CaAu2GaAl (I-4m2)

CaAu2GaAl was derived from CaZn2GaAl (I-4m2) by replacing Zn by Au.

How was it computed?
We optimised the atoms and lattice with plane-wave r2SCAN in our DFT code, keeping the symmetry. For comparison we relaxed it with the hybrid HSE06 (our DFT code).

Computing times, on virtual CPUs of a shared AMD EPYC server
Method | k-points | One run
r2SCAN (our DFT code) | 9×9×9 | 82 s on 1 CPU
MS0 (VASP) | 9×9×9 | not given
r2SCAN+SOC (our DFT code) | 9×9×9 | 1.9 min on 1 CPU
HSE06 (our DFT code) | 7×7×7 | 68 s on 4 CPUs
One run is the wall time to compute the 5-atom cell from scratch, at fixed geometry with those k-points, plus any analysis of its bands, orbitals and charges, which differs between methods.

The plasma energy is the unscreened one, from the bands' slopes on the Fermi surface, which was sampled on a fine grid of its own, and not on the k-mesh. It is not the plasmon's energy, which is shifted by transitions between bands. Among metals that have been measured, Drude fits to optical data mostly come within 10% of such values for simple and noble metals. They are up to about 40% lower for transition metals and their compounds, and lower still for strongly correlated ones. The mean over directions is a root mean square. Spin-orbit coupling can matter with Au: in tests on metals with 5d elements, it lowered the plasma energy by 5% typically and 17% at most. The resistivity is only the part that phonons cause in a perfect, ordered crystal, by the Boltzmann equation with harmonic phonons and no thermal expansion. In tests, half of 74 compounds measured 1.1 to 2 times r2SCAN's value, or 1.2 to 2.1 times PBEsol's, in part from their defects. A quarter measured more, carbides often several times as much, and a few about a third less than was computed. Spin-orbit coupling is left out, and can matter with Au: in tests with Ta, W, Re, Ir and Pt, leaving it out put the resistivity 4 to 36% low. The mean over directions is the inverse of the mean conductivity, and is near a polycrystal's value. HSE06 tends to make a metal's bands too wide and its moments too large, so a GGA is often nearer to measurement.

Where are the atoms?
data_CaAu2GaAl
_symmetry_space_group_name_H-M 'I-4m2'
_symmetry_Int_Tables_number 119
_cell_length_a 4.173
_cell_length_b 4.173
_cell_length_c 11.638
_cell_angle_alpha 90
_cell_angle_beta 90
_cell_angle_gamma 90
loop_
_atom_site_label
_atom_site_fract_x
_atom_site_fract_y
_atom_site_fract_z
Al1 0 0.5 0.25
Ca1 0 0 0
Au1 0 0 0.3817
Ga1 0.5 0 0.25

What does the calculation predict?
Method | Formation energy (eV/atom) | Volume per atom (Å³) | Resistivity from phonons at 300 K (mean over directions), in μΩ cm | Drude plasma energy (mean over directions), in eV
r2SCAN | −0.635 | 20.27 | 17.3 | 6.40
HSE06 | −0.581 | 20.65 | n/a | n/a

It has no band gap in r2SCAN. It has none in HSE06 either.

What is known of its stability?
At 0 K, r2SCAN finds no imaginary vibration in a supercell of 320 atoms.